Tetragonal VWO5 from first principles

VWO5 was modelled from VMoO5 (P4/n) by replacing Mo by W.

The geometry is from r2SCAN+D3(BJ) (500 eV cutoff) under symmetry constraints. Values from the hybrid HSE06+D3(BJ) and rVV10 follow a separate relaxation.

Computing times, on virtual CPUs of a shared AMD EPYC server
Method | k-points | One run
r2SCAN+D3(BJ) | 5×5×7 | 2.1 min on 1 CPU
rVV10 | 5×5×7 | 69 s on 1 CPU
r2SCAN+D3(BJ)-ATM | 5×5×7 | 1.8 min on 2 CPUs
HISS | 3×3×4 | 2 min on 2 CPUs
HSE06+D3(BJ) | 3×3×4 | 89 s on 2 CPUs
PBEsol+DMFT (w2dynamics) | 8×6×6 | not given
One run is the wall time to compute the 14-atom cell from scratch, at fixed geometry with those k-points, plus any analysis of its bands, orbitals and charges, which differs between methods. Semilocal runs correct the energies, forces and stresses of HISS and HSE06+D3(BJ) for a coarse k-mesh, and a single run's time leaves them out. DMFT's k-points and times are for primitive cells, which can have fewer atoms, and one run covers its bands and all the iterations of its loop.

Spin-orbit coupling is left out of the properties listed below, though the crystal holds W. HSE06+D3(BJ): In tests on layered crystals, this functional made a layer's own lattice about 1% too small, and put the layers about 3% too close. The HSE06+D3(BJ) k-mesh is coarse, which can put its gap about 0.05 eV off. Bulk VWO5 was computed with parallel spins. At its relaxed geometry under rVV10, the lower of two antiparallel starts ends within 15 meV per magnetic atom, so the true order is left open.

The crystal is tetragonal (P4/n). Its primitive cell in extended XYZ format, in Å:
14
Lattice="6.5645 0 0 0 6.5645 0 0 0 4.2517" pbc="T T T"
O 3.282 0 3.068
O 0 3.282 1.184
O 1.873 2.944 3.23
O 1.409 0.338 1.022
O 0.338 5.155 3.23
O 2.944 4.691 1.022
O 4.691 3.62 3.23
O 5.155 6.226 1.022
O 6.226 1.409 3.23
O 3.62 1.873 1.022
V 3.282 0 1.47
V 0 3.282 2.782
W 3.282 3.282 0
W 0 0 0

At 0 K, r2SCAN+D3(BJ) finds no imaginary vibration at the zone centre.

Property | Method and value
Band gap (eV) | r2SCAN+D3(BJ) gives 1.13, HSE06+D3(BJ) gives 3.03, rVV10 gives 0.41
Formation energy (eV/atom) | r2SCAN+D3(BJ) gives −2.408, HSE06+D3(BJ) gives −2.244, rVV10 gives −2.386
Spin moment per atom (μB) | r2SCAN+D3(BJ) gives 0.14, HSE06+D3(BJ) gives 0.14, rVV10 gives 0.14
Volume per atom (Å³) | r2SCAN+D3(BJ) gives 13.09, HSE06+D3(BJ) gives 13.22, rVV10 gives 13.58

In r2SCAN+D3(BJ) the valence edge is mainly V d. The hybrid HISS in a DFT program disagrees on the band gap, giving 4.34 eV. Dynamical mean-field theory (PBEsol+DMFT in w2dynamics; U = 5.8 eV and J = 0.64 eV on V d; a static U of 8 eV on O p) describes the paramagnet at 600 K. Such results depend on U and J, and a gap is typically 0.6 eV off. The paramagnet is an insulator, whose states are 82% V d just below the gap and 56% just above. It has a gap of about 1.0 eV and unscreened d moments of up to 1.0 μB.